Relaxed structures: GeO2

Biaxial strain was applied to GeO2 in the (110) plane. Positive strain is tensile. The atoms and the rest of the lattice relaxed, so that the only stress is the imposed one.

GeO2 (P42/mnm), -1% biaxial strain in the (110) plane, relaxed in r2SCAN (VASP):
{"group": "Cmmm", "cell": {"a": 6.18, "b": 6.264, "c": 2.849}, "sites": [["Ge", "2a", 0, 0, 0], ["Ge", "2c", 0, 0.5, 0.5], ["O", "4h", 0.1946, 0, 0.5], ["O", "4i", 0, 0.3054, 0]]}

GeO2 (P42/mnm), -1% biaxial strain in the (110) plane, relaxed in PBEsol (Quantum ESPRESSO):
{"group": "Cmmm", "cell": {"a": 6.203, "b": 6.287, "c": 2.857}, "sites": [["Ge", "2a", 0, 0, 0], ["Ge", "2c", 0, 0.5, 0.5], ["O", "4h", 0.1942, 0, 0.5], ["O", "4i", 0, 0.3059, 0]]}

GeO2 (P42/mnm), -1% biaxial strain in the (110) plane, relaxed in LDA (SIESTA):
{"group": "Cmmm", "cell": {"a": 6.168, "b": 6.25, "c": 2.875}, "sites": [["Ge", "2a", 0, 0, 0], ["Ge", "2c", 0, 0.5, 0.5], ["O", "4h", 0.1942, 0, 0.5], ["O", "4i", 0, 0.3058, 0]]}

GeO2 (P42/mnm), +1% biaxial strain in the (110) plane, relaxed in r2SCAN (VASP):
{"group": "Cmmm", "cell": {"a": 6.222, "b": 6.305, "c": 2.907}, "sites": [["Ge", "2a", 0, 0, 0], ["Ge", "2c", 0, 0.5, 0.5], ["O", "4g", 0.1938, 0.5, 0], ["O", "4j", 0, 0.1937, 0.5]]}

GeO2 (P42/mnm), +1% biaxial strain in the (110) plane, relaxed in PBEsol (Quantum ESPRESSO):
{"group": "Cmmm", "cell": {"a": 6.246, "b": 6.328, "c": 2.915}, "sites": [["Ge", "2a", 0, 0, 0], ["Ge", "2c", 0, 0.5, 0.5], ["O", "4g", 0.1933, 0.5, 0], ["O", "4j", 0, 0.1932, 0.5]]}

GeO2 (P42/mnm), +1% biaxial strain in the (110) plane, relaxed in LDA (SIESTA):
{"group": "Cmmm", "cell": {"a": 6.212, "b": 6.293, "c": 2.933}, "sites": [["Ge", "2a", 0, 0, 0], ["Ge", "2c", 0, 0.5, 0.5], ["O", "4g", 0.1934, 0.5, 0], ["O", "4j", 0, 0.1934, 0.5]]}

GeO2 (P42/mnm), +2% biaxial strain in the (110) plane, relaxed in r2SCAN (VASP):
{"group": "Cmmm", "cell": {"a": 6.202, "b": 6.367, "c": 2.936}, "sites": [["Ge", "2a", 0, 0, 0], ["Ge", "2c", 0, 0.5, 0.5], ["O", "4g", 0.1934, 0.5, 0], ["O", "4j", 0, 0.1933, 0.5]]}

GeO2 (P42/mnm), +2% biaxial strain in the (110) plane, relaxed in PBEsol (Quantum ESPRESSO):
{"group": "Cmmm", "cell": {"a": 6.226, "b": 6.391, "c": 2.943}, "sites": [["Ge", "2a", 0, 0, 0], ["Ge", "2c", 0, 0.5, 0.5], ["O", "4g", 0.193, 0.5, 0], ["O", "4j", 0, 0.1927, 0.5]]}

GeO2 (P42/mnm), +2% biaxial strain in the (110) plane, relaxed in LDA (SIESTA):
{"group": "Cmmm", "cell": {"a": 6.194, "b": 6.355, "c": 2.962}, "sites": [["Ge", "2a", 0, 0, 0], ["Ge", "2c", 0, 0.5, 0.5], ["O", "4g", 0.1931, 0.5, 0], ["O", "4j", 0, 0.193, 0.5]]}

GeO2 (P42/mnm), +2% biaxial strain in the (110) plane, other dimensions held, relaxed in r2SCAN (VASP):
{"group": "Cmmm", "cell": {"a": 6.242, "b": 6.367, "c": 2.936}, "sites": [["Ge", "2a", 0, 0, 0], ["Ge", "2c", 0, 0.5, 0.5], ["O", "4g", 0.1932, 0.5, 0], ["O", "4j", 0, 0.193, 0.5]]}

GeO2 (P42/mnm), +2% biaxial strain in the (110) plane, other dimensions held, relaxed in PBEsol (Quantum ESPRESSO):
{"group": "Cmmm", "cell": {"a": 6.266, "b": 6.391, "c": 2.943}, "sites": [["Ge", "2a", 0, 0, 0], ["Ge", "2c", 0, 0.5, 0.5], ["O", "4g", 0.1927, 0.5, 0], ["O", "4j", 0, 0.1925, 0.5]]}

GeO2 (P42/mnm), +2% biaxial strain in the (110) plane, other dimensions held, relaxed in LDA (SIESTA):
{"group": "Cmmm", "cell": {"a": 6.23, "b": 6.355, "c": 2.962}, "sites": [["Ge", "2a", 0, 0, 0], ["Ge", "2c", 0, 0.5, 0.5], ["O", "4g", 0.1929, 0.5, 0], ["O", "4j", 0, 0.1928, 0.5]]}
